Relaxed structures: MoVSe4

In MoVSe4, one V atom in 6 was replaced by Ga, In or Bi. All runs used one cell of 36 atoms, in which the atoms and the lattice relaxed.

MoVSe4 (P-3m1), spin-polarized, relaxed in rVV10:
{"group": "P-3m1", "cell": {"a": 3.366, "c": 25.91}, "sites": [["Mo", "2d", "1/3", "2/3", 0.8738], ["Se", "2d", "1/3", "2/3", 0.0612], ["Se", "2d", "1/3", "2/3", 0.1911], ["Se", "2d", "1/3", "2/3", 0.5617], ["Se", "2d", "1/3", "2/3", 0.6859], ["V", "2d", "1/3", "2/3", 0.3762]]}

MoVSe4 (P-3m1), spin-polarized, relaxed in r2SCAN+D3(BJ):
{"group": "P-3m1", "cell": {"a": 3.312, "c": 25.751}, "sites": [["Mo", "2d", "1/3", "2/3", 0.126], ["Se", "2d", "1/3", "2/3", 0.3144], ["Se", "2d", "1/3", "2/3", 0.4374], ["Se", "2d", "1/3", "2/3", 0.8099], ["Se", "2d", "1/3", "2/3", 0.9382], ["V", "2d", "1/3", "2/3", 0.6241]]}

Ga substituting for V in MoVSe4 (P-3m1), 1 in 6, spin-polarized, relaxed in rVV10:
{"group": "P31m", "cell": {"a": 5.865, "c": 25.929}, "sites": [["Ga", "1a", 0, 0, 0.3746], ["Mo", "1a", 0, 0, 0.874], ["Mo", "2b", "1/3", "2/3", 0.874], ["Mo", "3c", 0, 0.3333, 0.1251], ["Se", "1a", 0, 0, 0.0606], ["Se", "1a", 0, 0, 0.19], ["Se", "1a", 0, 0, 0.5628], ["Se", "1a", 0, 0, 0.6867], ["Se", "2b", "1/3", "2/3", 0.0606], ["Se", "2b", "1/3", "2/3", 0.1898], ["Se", "2b", "1/3", "2/3", 0.5629], ["Se", "2b", "1/3", "2/3", 0.6867], ["Se", "3c", 0, 0.3333, 0.9386], ["Se", "3c", 0, 0.3333, 0.8093], ["Se", "3c", 0, 0.3535, 0.44], ["Se", "3c", 0, 0.3568, 0.3123], ["V", "2b", "1/3", "2/3", 0.3767], ["V", "3c", 0, "1/3", 0.6248]]}

Ga substituting for V in MoVSe4 (P-3m1), 1 in 6, spin-polarized, relaxed in r2SCAN+D3(BJ):
{"group": "P31m", "cell": {"a": 5.768, "c": 25.763}, "sites": [["Ga", "1a", 0, 0, 0.3751], ["Mo", "1a", 0, 0, 0.8743], ["Mo", "2b", "1/3", "2/3", 0.8743], ["Mo", "3c", 0, 0.3334, 0.125], ["Se", "1a", 0, 0, 0.0612], ["Se", "1a", 0, 0, 0.189], ["Se", "1a", 0, 0, 0.5635], ["Se", "1a", 0, 0, 0.6862], ["Se", "2b", "1/3", "2/3", 0.0612], ["Se", "2b", "1/3", "2/3", 0.1889], ["Se", "2b", "1/3", "2/3", 0.5636], ["Se", "2b", "1/3", "2/3", 0.6862], ["Se", "3c", 0, "1/3", 0.9381], ["Se", "3c", 0, 0.3333, 0.8104], ["Se", "3c", 0, 0.3503, 0.4387], ["Se", "3c", 0, 0.3514, 0.3129], ["V", "2b", "1/3", "2/3", 0.3761], ["V", "3c", 0, 0.3334, 0.6249]]}

In substituting for V in MoVSe4 (P-3m1), 1 in 6, spin-polarized, relaxed in rVV10:
{"group": "P31m", "cell": {"a": 5.893, "c": 25.949}, "sites": [["In", "1a", 0, 0, 0.3757], ["Mo", "1a", 0, 0, 0.8739], ["Mo", "2b", "1/3", "2/3", 0.8739], ["Mo", "3c", 0, 0.3331, 0.1244], ["Se", "1a", 0, 0, 0.0601], ["Se", "1a", 0, 0, 0.1891], ["Se", "1a", 0, 0, 0.5635], ["Se", "1a", 0, 0, 0.6872], ["Se", "2b", "1/3", "2/3", 0.0601], ["Se", "2b", "1/3", "2/3", 0.1887], ["Se", "2b", "1/3", "2/3", 0.564], ["Se", "2b", "1/3", "2/3", 0.6873], ["Se", "3c", 0, "1/3", 0.9383], ["Se", "3c", 0, 0.3333, 0.8095], ["Se", "3c", 0, 0.3725, 0.4415], ["Se", "3c", 0, 0.3734, 0.3107], ["V", "2b", "1/3", "2/3", 0.3763], ["V", "3c", 0, 0.3331, 0.6256]]}

In substituting for V in MoVSe4 (P-3m1), 1 in 6, spin-polarized, relaxed in r2SCAN+D3(BJ):
{"group": "P31m", "cell": {"a": 5.797, "c": 25.759}, "sites": [["In", "1a", 0, 0, 0.6239], ["Mo", "1a", 0, 0, 0.1258], ["Mo", "2b", "1/3", "2/3", 0.1258], ["Mo", "3c", 0, 0.6668, 0.8756], ["Se", "1a", 0, 0, 0.3134], ["Se", "1a", 0, 0, 0.436], ["Se", "1a", 0, 0, 0.8117], ["Se", "1a", 0, 0, 0.9392], ["Se", "2b", "1/3", "2/3", 0.3133], ["Se", "2b", "1/3", "2/3", 0.4355], ["Se", "2b", "1/3", "2/3", 0.812], ["Se", "2b", "1/3", "2/3", 0.9392], ["Se", "3c", 0, 0.6294, 0.5596], ["Se", "3c", 0, 0.6302, 0.6887], ["Se", "3c", 0, 0.6667, 0.1895], ["Se", "3c", 0, 0.6667, 0.0622], ["V", "2b", "1/3", "2/3", 0.6242], ["V", "3c", 0, 0.6668, 0.3745]]}

Bi substituting for V in MoVSe4 (P-3m1), 1 in 6, spin-polarized, relaxed in rVV10:
{"group": "P31m", "cell": {"a": 5.933, "c": 25.911}, "sites": [["Bi", "1a", 0, 0, 0.6237], ["Mo", "1a", 0, 0, 0.1262], ["Mo", "2b", "1/3", "2/3", 0.1262], ["Mo", "3c", 0, 0.6671, 0.8759], ["Se", "1a", 0, 0, 0.3126], ["Se", "1a", 0, 0, 0.4362], ["Se", "1a", 0, 0, 0.8113], ["Se", "1a", 0, 0, 0.9401], ["Se", "2b", "1/3", "2/3", 0.3126], ["Se", "2b", "1/3", "2/3", 0.4354], ["Se", "2b", "1/3", "2/3", 0.8119], ["Se", "2b", "1/3", "2/3", 0.9401], ["Se", "3c", 0, 0.6106, 0.5578], ["Se", "3c", 0, 0.6108, 0.6899], ["Se", "3c", 0, 0.6666, 0.1904], ["Se", "3c", 0, 0.6667, 0.062], ["V", "2b", "1/3", "2/3", 0.6238], ["V", "3c", 0, 0.6672, 0.3741]]}

Bi substituting for V in MoVSe4 (P-3m1), 1 in 6, spin-polarized, relaxed in r2SCAN+D3(BJ):
{"group": "P31m", "cell": {"a": 5.834, "c": 25.729}, "sites": [["Bi", "1a", 0, 0, 0.6237], ["Mo", "1a", 0, 0, 0.126], ["Mo", "2b", "1/3", "2/3", 0.126], ["Mo", "3c", 0, 0.667, 0.8758], ["Se", "1a", 0, 0, 0.3133], ["Se", "1a", 0, 0, 0.4357], ["Se", "1a", 0, 0, 0.8119], ["Se", "1a", 0, 0, 0.9393], ["Se", "2b", "1/3", "2/3", 0.3132], ["Se", "2b", "1/3", "2/3", 0.435], ["Se", "2b", "1/3", "2/3", 0.8125], ["Se", "2b", "1/3", "2/3", 0.9393], ["Se", "3c", 0, 0.6127, 0.5586], ["Se", "3c", 0, 0.6136, 0.6894], ["Se", "3c", 0, 0.6667, 0.1895], ["Se", "3c", 0, 0.6667, 0.0625], ["V", "2b", "1/3", "2/3", 0.6241], ["V", "3c", 0, 0.667, 0.3743]]}
